Relaxed structures: CaCu2O3

In CaCu2O3, one Cu atom in 16 was replaced by Mg, Pd or Pb. All runs used one cell of 48 atoms, in which the atoms and the lattice relaxed.

Mg substituting for Cu in CaCu2O3 (Pmmn), 1 in 16, relaxed in r2SCAN (doubtful: the k-mesh, or the interpolation on it, may be too coarse):
48
Lattice="-8.1433 0 0 4.0716 -0.1271 7.0331 0 10.1039 -0.1769" pbc="T T T"
Ca 0 9.934 0.284
Ca -4.072 10.049 0.252
O 0 4.989 0.375
O -4.072 5.015 0.467
Mg 0 3.063 0.774
Cu -4.072 3.293 1.184
Cu 0 6.649 1.223
O -6.042 3.226 1.269
O -2.102 3.226 1.269
O -6.1 6.691 1.338
Cu -4.072 6.69 1.273
O -2.043 6.691 1.338
O -4.072 8.425 1.995
O 0 8.355 2.012
O -4.072 1.617 2.108
O 0 1.561 2.061
Cu -6.093 8.398 2.116
Cu -2.051 8.398 2.116
Cu -6.125 1.587 2.177
Cu -2.019 1.587 2.177
Ca -6.122 4.916 2.943
Ca -2.021 4.916 2.943
O -6.084 -0.032 3.096
O -2.059 -0.032 3.096
O -4.072 4.954 3.823
Ca 0 -0.016 3.949
O 0 4.941 3.895
Ca -4.072 0.065 4.037
Cu -4.072 6.628 4.64
Cu 0 6.637 4.657
Cu 0 3.311 4.788
Cu -4.072 3.387 4.827
O -2.059 6.645 4.76
O 2.059 6.645 4.76
O -2.038 3.318 4.901
O 2.038 3.318 4.901
O -4.072 8.35 5.402
O 0 8.352 5.421
Cu -2.031 8.375 5.492
Cu 2.031 8.375 5.492
O 0 1.627 5.637
Cu -2.001 1.652 5.799
Cu 2.001 1.652 5.799
O -4.072 1.851 5.966
O -2.054 -0.07 6.527
O 2.054 -0.07 6.527
Ca -2.015 5.05 6.507
Ca 2.015 5.05 6.507

Mg substituting for Cu in CaCu2O3 (Pmmn), 1 in 16, relaxed in PBEsol (doubtful: the k-mesh, or the interpolation on it, may be too coarse):
48
Lattice="-8.1349 0 0 4.0675 -0.1228 7.0739 0 9.9931 -0.1738" pbc="T T T"
O 0 4.939 0.346
Ca 0 9.788 0.289
Ca -4.067 9.93 0.256
O -4.067 4.964 0.435
Mg 0 3.018 0.756
Cu -4.067 3.267 1.19
Cu 0 6.563 1.241
O -6.024 3.2 1.289
O -2.111 3.2 1.289
Cu -4.067 6.606 1.29
O -6.097 6.605 1.362
O -2.038 6.605 1.362
O 0 1.522 2.05
O -4.067 8.331 2.01
O 0 8.256 2.041
O -4.067 1.598 2.105
Cu -6.086 8.303 2.147
Cu -2.049 8.303 2.147
Cu -6.121 1.562 2.183
Cu -2.014 1.562 2.183
Ca -6.114 4.857 2.976
Ca -2.02 4.857 2.976
O -6.073 -0.03 3.132
O -2.062 -0.03 3.132
O -4.067 4.901 3.835
O 0 4.885 3.903
Ca 0 -0.006 3.959
Ca -4.067 0.084 4.06
Cu -4.067 6.564 4.656
Cu 0 6.569 4.676
Cu 0 3.283 4.831
O -2.047 6.578 4.783
O 2.047 6.578 4.783
Cu -4.067 3.363 4.868
O -2.04 3.294 4.95
O 2.04 3.294 4.95
O -4.067 8.275 5.425
O 0 8.276 5.445
Cu -2.027 8.3 5.52
Cu 2.027 8.3 5.52
O 0 1.601 5.665
Cu -2 1.631 5.837
Cu 2 1.631 5.837
O -4.067 1.818 5.982
Ca -2.016 5.02 6.546
Ca 2.016 5.02 6.546
O -2.053 -0.067 6.594
O 2.053 -0.067 6.594

Pd substituting for Cu in CaCu2O3 (Pmmn), 1 in 16, relaxed in r2SCAN (doubtful: the k-mesh, or the interpolation on it, may be too coarse):
48
Lattice="-8.1784 0 0 4.0892 0.0204 7.1435 0 10.0965 0.0284" pbc="T T T"
Ca 0 0.019 0.404
O 0 5.203 0.359
Ca -4.089 10.096 0.418
O -4.089 5.079 0.581
Cu -4.089 3.384 1.342
Pd 0 3.434 1.32
Cu 0 6.757 1.332
Cu -4.089 6.736 1.389
O -6.113 3.377 1.496
O -2.065 3.377 1.496
O -6.202 6.73 1.476
O -1.977 6.73 1.476
O -4.089 1.65 2.108
O -4.089 8.446 2.137
Cu -6.12 1.646 2.236
Cu -2.058 1.646 2.236
O 0 1.596 2.171
Cu -6.131 8.438 2.242
Cu -2.048 8.438 2.242
O 0 8.439 2.155
O -6.128 10.083 3.095
O -2.051 10.083 3.095
Ca -6.157 5.053 3.192
Ca -2.021 5.053 3.192
Ca -4.089 10.078 3.995
Ca 0 10.096 3.999
O -4.089 5.058 4.088
O 0 5.082 4.201
Cu -4.089 3.404 4.938
O -2.061 3.387 5.039
Cu 0 3.39 4.952
O 2.061 3.387 5.039
Cu -4.089 6.702 4.961
Cu 0 6.748 4.983
O -2.083 6.739 5.054
O 2.083 6.739 5.054
O -4.089 1.663 5.643
O 0 1.668 5.681
O -4.089 8.424 5.723
O 0 8.459 5.723
Cu -2.049 1.663 5.772
Cu 2.049 1.663 5.772
Cu -2.049 8.451 5.817
Cu 2.049 8.451 5.817
O -2.051 10.11 6.648
O 2.051 10.11 6.648
Ca -2.003 5.065 6.738
Ca 2.003 5.065 6.738

Pd substituting for Cu in CaCu2O3 (Pmmn), 1 in 16, relaxed in PBEsol (doubtful: the k-mesh, or the interpolation on it, may be too coarse):
48
Lattice="-8.1557 0 0 4.0779 0.0198 7.1806 0 9.998 0.028" pbc="T T T"
Ca 0 0.022 0.409
O 0 5.146 0.357
Ca -4.078 9.998 0.421
O -4.078 5.027 0.547
Cu -4.078 3.352 1.328
Pd 0 3.4 1.319
Cu 0 6.689 1.339
Cu -4.078 6.662 1.385
O -6.111 3.351 1.519
O -2.045 3.351 1.519
O -6.18 6.657 1.486
O -1.976 6.657 1.486
O -4.078 1.635 2.109
O -4.078 8.364 2.14
O 0 1.578 2.184
O 0 8.364 2.165
Cu -6.102 1.627 2.255
Cu -2.053 1.627 2.255
Cu -6.113 8.357 2.256
Cu -2.043 8.357 2.256
O -6.11 9.983 3.127
O -2.046 9.983 3.127
Ca -6.138 5.006 3.208
Ca -2.017 5.006 3.208
Ca -4.078 9.977 4.017
Ca 0 9.997 4.019
O -4.078 5.01 4.097
O 0 5.032 4.194
Cu -4.078 3.372 4.959
Cu 0 3.362 4.975
Cu -4.078 6.637 4.982
Cu 0 6.676 5.007
O -2.051 3.359 5.067
O 2.051 3.359 5.067
O -2.06 6.669 5.085
O 2.06 6.669 5.085
O -4.078 1.64 5.668
O 0 1.647 5.708
O -4.078 8.35 5.748
Cu -2.044 1.644 5.806
Cu 2.044 1.644 5.806
O 0 8.381 5.75
Cu -2.043 8.372 5.852
Cu 2.043 8.372 5.852
O -2.046 10.012 6.702
O 2.046 10.012 6.702
Ca -2.004 5.014 6.769
Ca 2.004 5.014 6.769

Pb substituting for Cu in CaCu2O3 (Pmmn), 1 in 16, relaxed in r2SCAN (doubtful: the k-mesh, or the interpolation on it, may be too coarse):
48
Lattice="-8.2196 0 0 4.1098 -0.0455 7.1134 0 10.2567 -0.0623" pbc="T T T"
Ca 0 10.042 0.345
Ca -4.11 0.012 0.377
O 0 5.342 0.37
Pb 0 3.075 0.577
O -4.11 5.13 0.67
Cu 0 6.885 1.312
Cu -4.11 3.421 1.412
O -6.256 6.842 1.44
Cu -4.11 6.841 1.395
O -1.964 6.842 1.44
O -6.009 3.361 1.514
O -2.211 3.361 1.514
O -4.11 8.592 2.04
O -4.11 1.672 2.131
O 0 8.549 2.146
O 0 1.511 2.188
Cu -6.146 8.558 2.199
Cu -2.073 8.558 2.199
Cu -6.165 1.624 2.292
Cu -2.054 1.624 2.292
O -6.148 10.21 3.041
O -2.071 10.21 3.041
Ca -6.187 5.121 3.138
Ca -2.032 5.121 3.138
Ca -4.11 10.171 3.916
Ca 0 10.21 3.914
O -4.11 5.104 3.989
O 0 5.118 4.137
Cu -4.11 3.406 4.756
Cu -4.11 6.762 4.857
O -2.152 6.816 4.944
Cu 0 6.837 4.858
O 2.152 6.816 4.944
O -1.946 3.433 5.045
Cu 0 3.438 4.953
O 1.946 3.433 5.045
O -4.11 1.664 5.521
O -4.11 8.491 5.613
O 0 8.546 5.61
Cu -2.037 1.654 5.696
O 0 1.685 5.661
Cu 2.037 1.654 5.696
Cu -2.045 8.55 5.679
Cu 2.045 8.55 5.679
O -2.074 -0.016 6.55
O 2.074 -0.016 6.55
Ca -1.972 5.256 6.67
Ca 1.972 5.256 6.67

Pb substituting for Cu in CaCu2O3 (Pmmn), 1 in 16, relaxed in PBEsol (doubtful: the k-mesh, or the interpolation on it, may be too coarse):
48
Lattice="-8.193 0 0 4.0965 -0.0646 7.1474 0 10.1537 -0.0908" pbc="T T T"
O 0 5.287 0.292
Ca 0 9.907 0.339
Ca -4.096 0.01 0.384
Pb 0 3.03 0.564
O -4.096 5.071 0.634
Cu 0 6.796 1.29
Cu -4.096 3.38 1.405
O -6.227 6.755 1.431
Cu -4.096 6.76 1.383
O -1.966 6.755 1.431
O -5.994 3.313 1.514
O -2.199 3.313 1.514
O -4.096 8.506 2.021
O -4.096 1.642 2.141
O 0 1.465 2.189
O 0 8.444 2.151
Cu -6.126 8.461 2.198
Cu -2.067 8.461 2.198
Cu -6.153 1.592 2.3
Cu -2.04 1.592 2.3
Ca -6.167 5.058 3.132
Ca -2.026 5.058 3.132
O -6.128 10.098 3.052
O -2.065 10.098 3.052
Ca -4.096 10.068 3.912
Ca 0 10.103 3.909
O -4.096 5.04 3.965
O 0 5.054 4.113
Cu -4.096 3.375 4.774
Cu -4.096 6.682 4.85
Cu 0 6.756 4.848
O -2.13 6.739 4.941
O 2.13 6.739 4.941
Cu 0 3.396 4.964
O -1.955 3.392 5.064
O 1.955 3.392 5.064
O -4.096 1.65 5.553
O -4.096 8.404 5.608
O 0 8.457 5.609
Cu -2.031 1.628 5.74
Cu 2.031 1.628 5.74
O 0 1.655 5.693
Cu -2.039 8.464 5.682
Cu 2.039 8.464 5.682
O -2.073 -0.023 6.611
O 2.073 -0.023 6.611
Ca -1.963 5.201 6.672
Ca 1.963 5.201 6.672
